Relaxed structures: HfP2S6

In HfP2S6, one P atom in 8 was replaced by Ge, As or Sn. All runs used one cell of 36 atoms, in which the atoms and the lattice relaxed.

Ge substituting for P in HfP2S6 (Fdd2), 1 in 8, relaxed in r2SCAN:
36
Lattice="8.0019 -0.0624 0.0789 -0.0858 11.5634 -0.1148 0.1459 -5.8887 10.949" pbc="T T T"
Hf 7.978 -0.04 0.087
S 0.026 9.043 0.187
S 3.993 3.208 0.285
S 3.844 8.275 0.348
S 7.852 2.484 0.455
S 5.857 6.004 1.614
S 1.848 0.309 1.718
S 6.132 -0.401 1.834
S 2.093 5.442 1.798
P 1.086 2.181 1.935
P 2.845 3.56 1.907
P 5.112 7.863 1.867
P 6.83 9.297 1.86
S 3.835 3.099 3.621
S 7.806 8.812 3.587
S 0.192 2.648 3.686
S 4.227 8.249 3.668
Hf 6.061 8.493 5.408
Hf 2.085 2.818 5.455
S 1.848 0.319 5.638
S 2.097 5.406 5.717
S 5.955 5.975 5.805
S 6.3 -0.539 5.878
S 3.966 2.652 7.093
S 4.265 -2.762 7.227
S 0.186 3.146 7.158
S 7.992 -3.323 7.279
P 0.926 5.024 7.303
P 5.022 -0.884 7.406
Ge 3.142 0.649 7.356
P 7.164 6.362 7.379
S 1.839 5.509 9.062
S 6.236 5.929 9.14
S 5.87 -0.392 9.189
S 2.197 0.098 9.253
Hf 3.992 -0.142 10.922

Ge substituting for P in HfP2S6 (Fdd2), 1 in 8, relaxed in PBEsol:
36
Lattice="7.8894 -0.0797 0.0825 -0.1093 11.6159 -0.1231 0.1621 -5.9243 10.8718" pbc="T T T"
Hf 7.867 -0.057 0.098
S 0.054 9.113 0.17
S 3.961 3.242 0.274
S 3.734 8.279 0.338
S 7.696 2.45 0.452
S 5.794 6.02 1.567
S 1.849 0.315 1.701
S 6.019 -0.428 1.814
S 2.024 5.458 1.788
P 5.026 7.872 1.844
P 6.724 9.332 1.84
P 1.061 2.18 1.923
P 2.802 3.581 1.897
S 3.794 3.121 3.615
S 7.704 8.857 3.572
S 0.163 2.64 3.679
S 4.146 8.24 3.655
Hf 2.05 2.828 5.426
Hf 5.969 8.514 5.377
S 1.775 0.342 5.576
S 2.091 5.4 5.653
S 6.27 -0.587 5.837
S 5.817 6.01 5.759
S 3.941 2.647 7.024
S 0.143 3.158 7.093
S 7.93 -3.364 7.223
S 4.189 -2.795 7.163
P 0.905 5.032 7.239
P 4.956 -0.915 7.348
Ge 3.097 0.643 7.289
P 7.053 6.379 7.321
S 1.823 5.511 9.002
S 5.798 -0.432 9.143
S 6.126 5.954 9.089
S 2.145 0.103 9.192
Hf 3.93 -0.158 10.847

As substituting for P in HfP2S6 (Fdd2), 1 in 8, relaxed in r2SCAN:
36
Lattice="8.0809 -0.0604 0.0561 -0.0859 11.5579 -0.0517 0.1175 -5.827 10.9219" pbc="T T T"
Hf 3.948 5.759 0.019
Hf 8.07 -0.054 0.056
S 4.059 3.219 0.319
S 0.011 9.024 0.267
S 7.961 2.476 0.404
S 3.902 8.289 0.393
S 1.872 0.304 1.703
S 2.103 5.456 1.747
S 5.887 6.017 1.696
S 6.215 -0.382 1.796
P 1.111 2.175 1.908
P 2.856 3.574 1.901
P 5.156 7.889 1.924
P 6.89 9.304 1.908
S 3.806 3.138 3.645
S 0.195 2.613 3.668
S 4.262 8.298 3.712
S 7.85 8.845 3.652
Hf 2.021 2.868 5.438
Hf 6.093 8.539 5.451
S 1.876 0.341 5.704
S 2.074 5.423 5.748
S 6.292 -0.474 5.845
S 5.987 6.017 5.821
S 3.956 2.662 7.081
S 8.051 -3.294 7.226
S 4.291 -2.697 7.226
S 0.149 3.162 7.163
As 3.228 0.645 7.347
P 0.881 5.046 7.33
P 5.07 -0.84 7.402
P 7.216 6.388 7.386
S 1.813 5.502 9.085
S 5.91 -0.329 9.175
S 2.24 0.232 9.241
S 6.296 5.961 9.152

As substituting for P in HfP2S6 (Fdd2), 1 in 8, relaxed in PBEsol:
36
Lattice="8.0324 -0.077 0.054 -0.109 11.5674 -0.0507 0.1263 -5.8312 10.8599" pbc="T T T"
Hf 3.91 5.754 0.022
Hf 8.021 -0.073 0.061
S 4.053 3.232 0.322
S 0.025 9.048 0.268
S 7.88 2.441 0.393
S 3.836 8.267 0.388
S 1.875 0.294 1.679
S 2.057 5.462 1.717
S 5.857 6 1.662
S 6.158 -0.389 1.766
P 1.1 2.164 1.892
P 2.829 3.585 1.893
P 5.112 7.871 1.909
P 6.83 9.31 1.895
S 3.771 3.173 3.649
S 7.787 8.875 3.649
S 0.187 2.586 3.661
S 4.229 8.264 3.707
Hf 1.994 2.874 5.417
Hf 6.046 8.532 5.431
S 1.811 0.365 5.667
S 2.077 5.413 5.715
S 6.296 -0.509 5.818
S 5.906 6.025 5.79
S 3.939 2.675 7.017
S 0.114 3.158 7.107
S 8.034 -3.305 7.169
S 4.259 -2.729 7.166
As 3.209 0.646 7.293
P 0.86 5.04 7.286
P 7.162 6.387 7.343
P 5.044 -0.87 7.357
S 1.787 5.479 9.05
S 5.869 -0.363 9.14
S 6.245 5.976 9.117
S 2.226 0.25 9.202

Sn substituting for P in HfP2S6 (Fdd2), 1 in 8, relaxed in r2SCAN:
36
Lattice="8.1048 -0.1708 0.114 -0.234 11.7216 -0.2266 0.2638 -6.072 11.046" pbc="T T T"
Hf 3.775 5.749 -0.029
S -0.122 9.203 0.061
S 3.95 3.213 0.263
S 3.788 8.275 0.36
S 7.904 2.379 0.479
S 5.842 6.007 1.565
S 1.804 0.328 1.707
S 2.079 5.447 1.832
P 5.102 7.861 1.838
P 6.808 9.316 1.792
S 6.236 -0.549 1.898
P 1.042 2.201 1.922
P 2.817 3.558 1.896
S 7.82 8.809 3.501
S 3.819 3.086 3.598
S 0.156 2.697 3.667
S 4.269 8.227 3.672
Hf 2.073 2.833 5.434
Hf 6.146 8.421 5.368
S 1.767 0.332 5.493
S 2.063 5.431 5.687
S 6.029 5.907 5.779
S 6.547 -0.769 6.005
S 3.989 2.724 7.026
S 0.162 3.162 7.129
S 4.493 -3.005 7.318
P 0.89 5.045 7.27
S 8.201 -3.562 7.38
Sn 3.201 0.513 7.365
P 7.23 6.275 7.367
P 5.231 -1.123 7.496
S 1.784 5.527 9.041
S 6.291 5.835 9.123
S 5.966 -0.553 9.303
S 2.196 -0.103 9.422
Hf 8.309 -6.214 11.157

Sn substituting for P in HfP2S6 (Fdd2), 1 in 8, relaxed in PBEsol:
36
Lattice="8.0181 -0.2028 0.1097 -0.2767 11.7648 -0.2303 0.2798 -6.1001 10.96" pbc="T T T"
Hf 3.698 5.756 -0.037
Hf 7.962 -0.176 0.116
S -0.11 9.264 0.051
S 3.92 3.237 0.256
S 3.682 8.267 0.345
S 7.781 2.329 0.466
S 5.782 6.006 1.504
S 1.807 0.331 1.697
S 2.014 5.46 1.82
P 5.021 7.853 1.808
P 6.707 9.33 1.768
S 6.149 -0.586 1.868
P 1.019 2.199 1.912
P 2.776 3.576 1.889
S 7.721 8.836 3.483
S 3.776 3.112 3.599
S 0.125 2.689 3.659
S 4.192 8.194 3.651
Hf 6.056 8.425 5.333
S 1.688 0.359 5.424
Hf 2.031 2.844 5.409
S 2.044 5.426 5.622
S 5.895 5.923 5.727
S 6.529 -0.827 5.955
S 3.954 2.713 6.96
S 0.108 3.173 7.062
S 4.436 -3.054 7.241
P 0.856 5.054 7.204
S 8.16 -3.61 7.315
Sn 3.16 0.493 7.278
P 7.126 6.274 7.301
P 5.173 -1.165 7.422
S 1.752 5.534 8.978
S 6.19 5.835 9.063
S 5.894 -0.598 9.244
S 2.144 -0.114 9.34

Sn substituting for P in HfP2S6 (Fdd2), 1 in 8, relaxed in r2SCAN+D3(BJ)-ATM:
36
Lattice="7.697 -0.1388 0.233 -0.1798 11.653 -0.2957 0.3887 -6.0985 11.0074" pbc="T T T"
S -0.135 9.144 -0.116
Hf 3.527 5.773 0.007
S 3.753 3.235 0.171
S 3.475 8.279 0.463
S 7.415 2.399 0.643
S 5.58 6.007 1.616
S 1.793 0.296 1.654
P 6.502 9.281 1.81
P 0.983 2.139 1.936
P 2.719 3.517 1.876
S 1.909 5.378 1.906
P 4.811 7.844 1.915
S 5.868 -0.517 2.068
S 7.611 8.727 3.443
S 3.83 3.004 3.493
S 0.135 2.575 3.712
S 4.027 8.209 3.765
S 1.875 0.238 5.426
Hf 2.144 2.746 5.374
Hf 5.995 8.356 5.36
S 2.167 5.335 5.576
S 5.848 5.852 5.766
S 6.397 -0.77 6.035
S 4.024 2.665 7.003
S 0.265 3.098 7.097
S 0.278 -3.418 7.226
P 1.04 4.966 7.194
S 4.349 -2.982 7.441
Sn 3.14 0.503 7.4
P 7.006 6.234 7.382
P 5.135 -1.117 7.568
S 1.955 5.474 8.941
S 6.025 5.819 9.118
S 5.889 -0.495 9.344
S 2.067 -0.085 9.423
Hf 7.984 -6.197 11.215
